Computed properties of Ba2Sr2Bi2S (I4/mmm)

This crystal was built from Sr4Bi2O (I4mm) by replacing O by S, then replacing 50% of the Sr by Ba in an ordered pattern.

How was it computed?
Structure relaxed by HSE06 in our DFT code. Relaxed separately: r2SCAN (our DFT code) and r2SCAN+SOC (our DFT code).

Computing times, on virtual CPUs of a shared AMD EPYC server
Method | k-points | One run
HSE06 (our DFT code) | 5×5×5 | 67 s on 4 CPUs
HSE06 (VASP) | 3×3×3 | not given
r2SCAN (our DFT code) | 5×5×5 | 53 s on 1 CPU
r2SCAN+SOC (our DFT code) | 5×5×5 | 48 s on 2 CPUs
DD-r2SCANH (our DFT code) | 3×3×3 | 54 s on 2 CPUs
One run is the wall time to compute the 7-atom cell from scratch, at fixed geometry with those k-points, plus any analysis of its bands, orbitals and charges, which differs between methods. One run of DD-r2SCANH (our DFT code) leaves out the run for its permittivity. Semilocal runs correct the energies, forces and stresses of HSE06 (VASP) for a coarse k-mesh, and a single run's time leaves them out.

The formation energy's elemental references include the S8 molecule.

What does the calculation predict?
Band gap (eV): HSE06 gives 1.09, r2SCAN gives 0.91, r2SCAN+SOC gives 0.49
Formation energy (eV/atom): HSE06 gives −1.439, r2SCAN gives −1.524, r2SCAN+SOC gives −1.505
Volume per atom (Å³): HSE06 gives 40.23, r2SCAN gives 40.42, r2SCAN+SOC gives 40.39
Harmonic-mean electron mass (m_e): r2SCAN gives 0.261, r2SCAN+SOC gives 0.221

In HSE06 the gap is indirect. Local-orbital AM05 in the program SIESTA disagrees on the harmonic-mean electron mass, giving 0.080 m_e. PBEsol+D4 in our DFT code has no result, as its dispersion term jumps near this geometry.

What is known of its stability?
At 0 K, local-orbital AM05 in the program SIESTA finds no imaginary vibration at the zone centre, though the machine-learned potential PET-OMat-S finds it unstable, with imaginary vibration in a supercell of 28 atoms (down to 27i cm⁻¹).

Where are the atoms?
The crystal is tetragonal (I4/mmm). Its primitive cell in extended XYZ format, in Å:
7
Lattice="0 -5.5379 0 -5.5379 0 0 2.769 -2.769 -9.1814" pbc="T T T"
S -2.769 -2.769 -6.178
Ba 0 -5.538 -0.206
Ba -2.769 -2.769 -2.969
Sr -2.769 -5.538 -6.178
Sr 0 -2.769 -6.178
Bi 0 -5.538 -8.58
Bi 0 -5.538 -3.776